Relaxed structures: Fe5PtPdNi3

In Fe5PtPdNi3, every Fe atom was replaced by Cr, Mn or Co. Each began in the structure of Fe5PtPdNi3, and the atoms and the lattice relaxed within its symmetry.

Fe5PtPdNi3 (Amm2), spin-polarized, relaxed in r2SCAN:
{"group": "Amm2", "cell": {"a": 3.675, "b": 3.677, "c": 18.131}, "sites": [["Fe", "2a", 0, 0, 0.2041], ["Fe", "2a", 0, 0, 0.3982], ["Fe", "2a", 0, 0, 0.6019], ["Fe", "2a", 0, 0, 0.796], ["Fe", "2a", 0, 0, 0.9999], ["Ni", "2b", 0.5, 0, 0.2976], ["Ni", "2b", 0.5, 0, 0.4994], ["Ni", "2b", 0.5, 0, 0.7033], ["Pd", "2b", 0.5, 0, 0.8981], ["Pt", "2b", 0.5, 0, 0.1016]]}

Cr5PtPdNi3 (Amm2), spin-polarized, relaxed in r2SCAN (doubtful):
{"group": "Amm2", "cell": {"a": 3.743, "b": 3.709, "c": 18.579}, "sites": [["Cr", "2a", 0, 0, 0.0008], ["Cr", "2a", 0, 0, 0.2028], ["Cr", "2a", 0, 0, 0.4041], ["Cr", "2a", 0, 0, 0.6013], ["Cr", "2a", 0, 0, 0.793], ["Ni", "2b", 0.5, 0, 0.297], ["Ni", "2b", 0.5, 0, 0.4994], ["Ni", "2b", 0.5, 0, 0.7026], ["Pd", "2b", 0.5, 0, 0.1015], ["Pt", "2b", 0.5, 0, 0.8976]]}

Mn5PtPdNi3 (Amm2), spin-polarized, relaxed in r2SCAN:
{"group": "Amm2", "cell": {"a": 3.194, "b": 4.131, "c": 20.551}, "sites": [["Mn", "2a", 0, 0, 0.2042], ["Mn", "2a", 0, 0, 0.3992], ["Mn", "2a", 0, 0, 0.6008], ["Mn", "2a", 0, 0, 0.7958], ["Mn", "2a", 0, 0, 0], ["Ni", "2b", 0.5, 0, 0.2996], ["Ni", "2b", 0.5, 0, 0.5002], ["Ni", "2b", 0.5, 0, 0.7003], ["Pd", "2b", 0.5, 0, 0.8986], ["Pt", "2b", 0.5, 0, 0.1015]]}

Co5PtPdNi3 (Amm2), spin-polarized, relaxed in r2SCAN:
{"group": "Amm2", "cell": {"a": 3.715, "b": 3.575, "c": 17.63}, "sites": [["Co", "2a", 0, 0, 0.0002], ["Co", "2a", 0, 0, 0.2039], ["Co", "2a", 0, 0, 0.3986], ["Co", "2a", 0, 0, 0.6018], ["Co", "2a", 0, 0, 0.7955], ["Ni", "2b", 0.5, 0, 0.2957], ["Ni", "2b", 0.5, 0, 0.5006], ["Ni", "2b", 0.5, 0, 0.7032], ["Pd", "2b", 0.5, 0, 0.1021], ["Pt", "2b", 0.5, 0, 0.8983]]}
